Relaxed structures: LaTiAl2O6

In LaTiAl2O6 at 1.5 GPa, every Ti atom was replaced by Sc, Y or Bi. Each began in the structure of LaTiAl2O6, and the atoms and the lattice relaxed at 1.5 GPa within its symmetry.

LaTiAl2O6 (I-42m), at 1.5 GPa, spin-polarized, relaxed in PBE:
{"group": "I-42m", "cell": {"a": 5.208, "c": 7.523}, "sites": [["Al", "4d", 0, 0.5, 0.25], ["La", "2b", 0, 0, 0.5], ["O", "4c", 0, 0.5, 0], ["O", "8i", 0.1795, 0.1795, 0.7782], ["Ti", "2a", 0, 0, 0]]}

LaScAl2O6 (I-42m), at 1.5 GPa, relaxed in PBE:
{"group": "I-42m", "cell": {"a": 5.26, "c": 7.478}, "sites": [["Al", "4d", 0, 0.5, 0.25], ["La", "2b", 0, 0, 0.5], ["O", "4c", 0, 0.5, 0], ["O", "8i", 0.1863, 0.1863, 0.7747], ["Sc", "2a", 0, 0, 0]]}

LaYAl2O6 (I-42m), at 1.5 GPa, relaxed in PBE:
{"group": "I-42m", "cell": {"a": 5.304, "c": 7.588}, "sites": [["Al", "4d", 0, 0.5, 0.25], ["La", "2b", 0, 0, 0.5], ["O", "4c", 0, 0.5, 0], ["O", "8i", 0.1995, 0.1995, 0.7619], ["Y", "2a", 0, 0, 0]]}

LaBiAl2O6 (I-42m), at 1.5 GPa, relaxed in PBE:
{"group": "I-42m", "cell": {"a": 5.357, "c": 7.667}, "sites": [["Al", "4d", 0, 0.5, 0.25], ["Bi", "2a", 0, 0, 0], ["La", "2b", 0, 0, 0.5], ["O", "4c", 0, 0.5, 0], ["O", "8i", 0.2102, 0.2102, 0.7538]]}
